Relaxed structures: Pd5Ag4

One point defect at a time was put into Pd5Ag4: Pd vacancy (next to 6 Ag and 6 Pd); Ag-on-Pd antisite (next to 6 Ag and 6 Pd); Ag vacancy. The perfect cell has 27 atoms. Its lattice was held, and the atoms relaxed.

Pd5Ag4 (I4/mmm), relaxed in r2SCAN+rVV10:
{"group": "I4/mmm", "cell": {"a": 8.456, "c": 3.923}, "sites": [["Ag", "8i", 0, 0.3299, 0], ["Pd", "2a", 0, 0, 0], ["Pd", "8h", 0.1659, 0.1659, 0.5]]}

A neutral Pd vacancy (next to 6 Ag and 6 Pd) in Pd5Ag4 (I4/mmm), 27-atom cell, relaxed in r2SCAN:
{"group": "Fmm2", "cell": {"a": 11.861, "b": 12.015, "c": 12.015}, "sites": [["Ag", "8c", 0, 0.1613, 0.835], ["Ag", "8c", 0, 0.1665, 0.1647], ["Ag", "16e", 0.1625, 0.1598, 0.665], ["Ag", "16e", 0.1667, 0.1661, 0.3339], ["Pd", "4a", 0, 0, 0.0009], ["Pd", "4a", 0, 0, 0.3336], ["Pd", "8c", 0, 0.1644, 0.4989], ["Pd", "8d", 0.1645, 0, 0.4991], ["Pd", "8d", 0.1675, 0, 0.1656], ["Pd", "8d", 0.1683, 0, 0.8364], ["Pd", "16e", 0.1675, 0.1663, 0.0014]]}

A neutral Pd vacancy (next to 6 Ag and 6 Pd) in Pd5Ag4 (I4/mmm), 27-atom cell, relaxed in PBEsol:
{"group": "Fmm2", "cell": {"a": 11.746, "b": 11.894, "c": 11.894}, "sites": [["Ag", "8c", 0, 0.1615, 0.8347], ["Ag", "8c", 0, 0.1667, 0.1649], ["Ag", "16e", 0.1628, 0.1602, 0.6651], ["Ag", "16e", 0.1667, 0.1663, 0.3337], ["Pd", "4a", 0, 0, 0.0009], ["Pd", "4a", 0, 0, 0.3339], ["Pd", "8c", 0, 0.1643, 0.4989], ["Pd", "8d", 0.1646, 0, 0.499], ["Pd", "8d", 0.1675, 0, 0.1654], ["Pd", "8d", 0.1685, 0, 0.8366], ["Pd", "16e", 0.1674, 0.1662, 0.0013]]}

A neutral Pd vacancy (next to 6 Ag and 6 Pd) in Pd5Ag4 (I4/mmm), 27-atom cell, relaxed in r2SCAN+rVV10:
{"group": "Fmm2", "cell": {"a": 11.769, "b": 11.958, "c": 11.958}, "sites": [["Ag", "8c", 0, 0.1615, 0.8347], ["Ag", "8c", 0, 0.1665, 0.1648], ["Ag", "16e", 0.1624, 0.1599, 0.6651], ["Ag", "16e", 0.1668, 0.1661, 0.3337], ["Pd", "4a", 0, 0, 0.0008], ["Pd", "4a", 0, 0, 0.3337], ["Pd", "8c", 0, 0.1645, 0.499], ["Pd", "8d", 0.1644, 0, 0.4993], ["Pd", "8d", 0.1674, 0, 0.1657], ["Pd", "8d", 0.1679, 0, 0.836], ["Pd", "16e", 0.1675, 0.1664, 0.0014]]}

A neutral Ag-on-Pd antisite (next to 6 Ag and 6 Pd) in Pd5Ag4 (I4/mmm), 27-atom cell, relaxed in r2SCAN:
{"group": "Fmm2", "cell": {"a": 11.861, "b": 12.015, "c": 12.015}, "sites": [["Ag", "4a", 0, 0, 0.6653], ["Ag", "8c", 0, 0.165, 0.165], ["Ag", "8c", 0, 0.1651, 0.8358], ["Ag", "16e", 0.1668, 0.165, 0.3352], ["Ag", "16e", 0.1673, 0.1652, 0.6647], ["Pd", "4a", 0, 0, 0.0002], ["Pd", "4a", 0, 0, 0.3349], ["Pd", "8c", 0, 0.1662, 0.4993], ["Pd", "8d", 0.1667, 0, 0.1659], ["Pd", "8d", 0.1671, 0, 0.8347], ["Pd", "8d", 0.1675, 0, 0.4991], ["Pd", "16e", 0.1666, 0.1656, 0.0001]]}

A neutral Ag-on-Pd antisite (next to 6 Ag and 6 Pd) in Pd5Ag4 (I4/mmm), 27-atom cell, relaxed in PBEsol:
{"group": "Fmm2", "cell": {"a": 11.746, "b": 11.894, "c": 11.894}, "sites": [["Ag", "4a", 0, 0, 0.6657], ["Ag", "8c", 0, 0.1652, 0.8355], ["Ag", "8c", 0, 0.1652, 0.1652], ["Ag", "16e", 0.1668, 0.1652, 0.3349], ["Ag", "16e", 0.1672, 0.1653, 0.6649], ["Pd", "4a", 0, 0, 0.0002], ["Pd", "4a", 0, 0, 0.335], ["Pd", "8c", 0, 0.1661, 0.4992], ["Pd", "8d", 0.1667, 0, 0.1656], ["Pd", "8d", 0.1673, 0, 0.4991], ["Pd", "8d", 0.1674, 0, 0.8351], ["Pd", "16e", 0.1666, 0.1655, 0.0002]]}

A neutral Ag-on-Pd antisite (next to 6 Ag and 6 Pd) in Pd5Ag4 (I4/mmm), 27-atom cell, relaxed in r2SCAN+rVV10:
{"group": "Fmm2", "cell": {"a": 11.769, "b": 11.958, "c": 11.958}, "sites": [["Ag", "4a", 0, 0, 0.6654], ["Ag", "8c", 0, 0.165, 0.1652], ["Ag", "8c", 0, 0.1653, 0.8356], ["Ag", "16e", 0.1668, 0.1651, 0.335], ["Ag", "16e", 0.1673, 0.1653, 0.6648], ["Pd", "4a", 0, 0, 0.0002], ["Pd", "4a", 0, 0, 0.3348], ["Pd", "8c", 0, 0.1662, 0.4994], ["Pd", "8d", 0.1667, 0, 0.166], ["Pd", "8d", 0.167, 0, 0.8346], ["Pd", "8d", 0.1675, 0, 0.4991], ["Pd", "16e", 0.1666, 0.1657, 0.0001]]}

A neutral Ag vacancy in Pd5Ag4 (I4/mmm), 27-atom cell, relaxed in r2SCAN:
{"group": "Imm2", "cell": {"a": 8.496, "b": 11.861, "c": 8.496}, "sites": [["Ag", "2a", 0, 0, 0.3289], ["Ag", "4c", 0.1703, 0.5, 0.5007], ["Ag", "4d", 0, 0.3324, 0.6711], ["Ag", "4d", 0, 0.3326, 0.3307], ["Ag", "8e", 0.1682, 0.1641, 0.502], ["Pd", "2a", 0, 0, 0.9923], ["Pd", "4c", 0.1657, 0.5, 0.8356], ["Pd", "4c", 0.1674, 0.5, 0.1673], ["Pd", "4d", 0, 0.3328, 0.0004], ["Pd", "8e", 0.1641, 0.1639, 0.8319], ["Pd", "8e", 0.1661, 0.1668, 0.1655]]}

A neutral Ag vacancy in Pd5Ag4 (I4/mmm), 27-atom cell, relaxed in PBEsol:
{"group": "Imm2", "cell": {"a": 8.411, "b": 11.746, "c": 8.411}, "sites": [["Ag", "2a", 0, 0, 0.3297], ["Ag", "4c", 0.1699, 0.5, 0.5006], ["Ag", "4d", 0, 0.3324, 0.6707], ["Ag", "4d", 0, 0.3326, 0.3309], ["Ag", "8e", 0.1679, 0.1642, 0.5019], ["Pd", "2a", 0, 0, 0.993], ["Pd", "4c", 0.1656, 0.5, 0.8357], ["Pd", "4c", 0.1673, 0.5, 0.1671], ["Pd", "4d", 0, 0.3328, 0.0003], ["Pd", "8e", 0.1639, 0.1639, 0.832], ["Pd", "8e", 0.166, 0.1667, 0.1654]]}

A neutral Ag vacancy in Pd5Ag4 (I4/mmm), 27-atom cell, relaxed in r2SCAN+rVV10:
{"group": "Imm2", "cell": {"a": 8.456, "b": 11.769, "c": 8.456}, "sites": [["Ag", "2a", 0, 0, 0.3294], ["Ag", "4c", 0.1701, 0.5, 0.5007], ["Ag", "4d", 0, 0.3325, 0.6708], ["Ag", "4d", 0, 0.3326, 0.3309], ["Ag", "8e", 0.1678, 0.1639, 0.5021], ["Pd", "2a", 0, 0, 0.9924], ["Pd", "4c", 0.1659, 0.5, 0.8354], ["Pd", "4c", 0.1678, 0.5, 0.1674], ["Pd", "4d", 0, 0.3329, 0.0003], ["Pd", "8e", 0.1642, 0.1639, 0.8316], ["Pd", "8e", 0.1663, 0.1668, 0.1657]]}
